Relaxed structures: LuCuO2

In LuCuO2, one Lu atom in 8 was replaced by Ti, Sr or Hf. All runs used one cell of 32 atoms, in which the atoms and the lattice relaxed.

Ti substituting for Lu in LuCuO2 (P63/mmc), 1 in 8, spin-polarized, relaxed in r2SCAN (doubtful: the run may have ended in a false, metastable or unconverged electronic or spin state):
{"group": "P-3m1", "cell": {"a": 6.771, "c": 11.382}, "sites": [["Cu", "2d", "1/3", "2/3", 0.7511], ["Cu", "6i", 0.1578, 0.3155, 0.248], ["Lu", "1b", 0, 0, 0.5], ["Lu", "3e", 0, 0.5, 0], ["Lu", "3f", 0, 0.5, 0.5], ["O", "2d", "1/3", "2/3", 0.5917], ["O", "2d", "1/3", "2/3", 0.9108], ["O", "6i", 0.158, 0.316, 0.0885], ["O", "6i", 0.1666, 0.3331, 0.4076], ["Ti", "1a", 0, 0, 0]]}

Ti substituting for Lu in LuCuO2 (P63/mmc), 1 in 8, spin-polarized, relaxed in PBEsol:
{"group": "P-3m1", "cell": {"a": 6.761, "c": 11.279}, "sites": [["Cu", "2d", "1/3", "2/3", 0.751], ["Cu", "6i", 0.1575, 0.315, 0.2471], ["Lu", "1b", 0, 0, 0.5], ["Lu", "3e", 0, 0.5, 0], ["Lu", "3f", 0, 0.5, 0.5], ["O", "2d", "1/3", "2/3", 0.5912], ["O", "2d", "1/3", "2/3", 0.911], ["O", "6i", 0.1575, 0.315, 0.0868], ["O", "6i", 0.1665, 0.333, 0.4074], ["Ti", "1a", 0, 0, 0]]}

Ti substituting for Lu in LuCuO2 (P63/mmc), 1 in 8, spin-polarized, relaxed in r2SCAN+D3(BJ)-ATM (doubtful: the run may have ended in a false, metastable or unconverged electronic or spin state):
{"group": "P-3m1", "cell": {"a": 6.75, "c": 11.371}, "sites": [["Cu", "2d", "1/3", "2/3", 0.7511], ["Cu", "6i", 0.1577, 0.3154, 0.2479], ["Lu", "1b", 0, 0, 0.5], ["Lu", "3e", 0, 0.5, 0], ["Lu", "3f", 0, 0.5, 0.5], ["O", "2d", "1/3", "2/3", 0.5918], ["O", "2d", "1/3", "2/3", 0.9107], ["O", "6i", 0.1579, 0.3159, 0.0886], ["O", "6i", 0.1666, 0.3332, 0.4074], ["Ti", "1a", 0, 0, 0]]}

Sr substituting for Lu in LuCuO2 (P63/mmc), 1 in 8, spin-polarized, relaxed in r2SCAN:
{"group": "P-3m1", "cell": {"a": 6.923, "c": 11.426}, "sites": [["Cu", "2d", "1/3", "2/3", 0.7478], ["Cu", "6i", 0.1825, 0.365, 0.2525], ["Lu", "1b", 0, 0, 0.5], ["Lu", "3e", 0, 0.5, 0], ["Lu", "3f", 0, 0.5, 0.5], ["O", "2d", "1/3", "2/3", 0.5889], ["O", "2d", "1/3", "2/3", 0.9051], ["O", "6i", 0.1668, 0.3337, 0.4111], ["O", "6i", 0.1811, 0.3623, 0.0958], ["Sr", "1a", 0, 0, 0]]}

Sr substituting for Lu in LuCuO2 (P63/mmc), 1 in 8, spin-polarized, relaxed in PBEsol (doubtful):
{"group": "P-3m1", "cell": {"a": 6.917, "c": 11.313}, "sites": [["Cu", "2d", "1/3", "2/3", 0.7477], ["Cu", "6i", 0.1831, 0.3661, 0.2526], ["Lu", "1b", 0, 0, 0.5], ["Lu", "3e", 0, 0.5, 0], ["Lu", "3f", 0, 0.5, 0.5], ["O", "2d", "1/3", "2/3", 0.5884], ["O", "2d", "1/3", "2/3", 0.9058], ["O", "6i", 0.1667, 0.3334, 0.4116], ["O", "6i", 0.1808, 0.3616, 0.095], ["Sr", "1a", 0, 0, 0]]}

Sr substituting for Lu in LuCuO2 (P63/mmc), 1 in 8, spin-polarized, relaxed in r2SCAN+D3(BJ)-ATM:
{"group": "P-3m1", "cell": {"a": 6.901, "c": 11.416}, "sites": [["Cu", "2d", "1/3", "2/3", 0.7479], ["Cu", "6i", 0.1827, 0.3654, 0.2526], ["Lu", "1b", 0, 0, 0.5], ["Lu", "3e", 0, 0.5, 0], ["Lu", "3f", 0, 0.5, 0.5], ["O", "2d", "1/3", "2/3", 0.589], ["O", "2d", "1/3", "2/3", 0.9051], ["O", "6i", 0.1668, 0.3336, 0.411], ["O", "6i", 0.181, 0.3621, 0.0959], ["Sr", "1a", 0, 0, 0]]}

Hf substituting for Lu in LuCuO2 (P63/mmc), 1 in 8, relaxed in r2SCAN:
{"group": "P-3m1", "cell": {"a": 6.814, "c": 11.366}, "sites": [["Cu", "2d", "1/3", "2/3", 0.7521], ["Cu", "6i", 0.1927, 0.3855, 0.2482], ["Hf", "1a", 0, 0, 0], ["Lu", "1b", 0, 0, 0.5], ["Lu", "3e", 0, 0.5, 0], ["Lu", "3f", 0, 0.5, 0.5], ["O", "2d", "1/3", "2/3", 0.5928], ["O", "2d", "1/3", "2/3", 0.9129], ["O", "6i", 0.1574, 0.3147, 0.0876], ["O", "6i", 0.167, 0.3341, 0.4086]]}

Hf substituting for Lu in LuCuO2 (P63/mmc), 1 in 8, relaxed in PBEsol (doubtful: the cell's symmetry or starting geometry may have kept it from a lower structure):
{"group": "P-3m1", "cell": {"a": 6.808, "c": 11.314}, "sites": [["Cu", "2d", "1/3", "2/3", 0.7517], ["Cu", "6i", 0.1641, 0.3281, 0.249], ["Hf", "1a", 0, 0, 0], ["Lu", "1b", 0, 0, 0.5], ["Lu", "3e", 0, 0.5, 0], ["Lu", "3f", 0, 0.5, 0.5], ["O", "2d", "1/3", "2/3", 0.5914], ["O", "2d", "1/3", "2/3", 0.9132], ["O", "6i", 0.1584, 0.3168, 0.0874], ["O", "6i", 0.1667, 0.3334, 0.409]]}

Hf substituting for Lu in LuCuO2 (P63/mmc), 1 in 8, relaxed in r2SCAN+D3(BJ)-ATM:
{"group": "P-3m1", "cell": {"a": 6.794, "c": 11.35}, "sites": [["Cu", "2d", "1/3", "2/3", 0.752], ["Cu", "6i", 0.194, 0.3879, 0.2482], ["Hf", "1a", 0, 0, 0], ["Lu", "1b", 0, 0, 0.5], ["Lu", "3e", 0, 0.5, 0], ["Lu", "3f", 0, 0.5, 0.5], ["O", "2d", "1/3", "2/3", 0.5929], ["O", "2d", "1/3", "2/3", 0.9127], ["O", "6i", 0.1574, 0.3148, 0.0878], ["O", "6i", 0.167, 0.334, 0.4084]]}
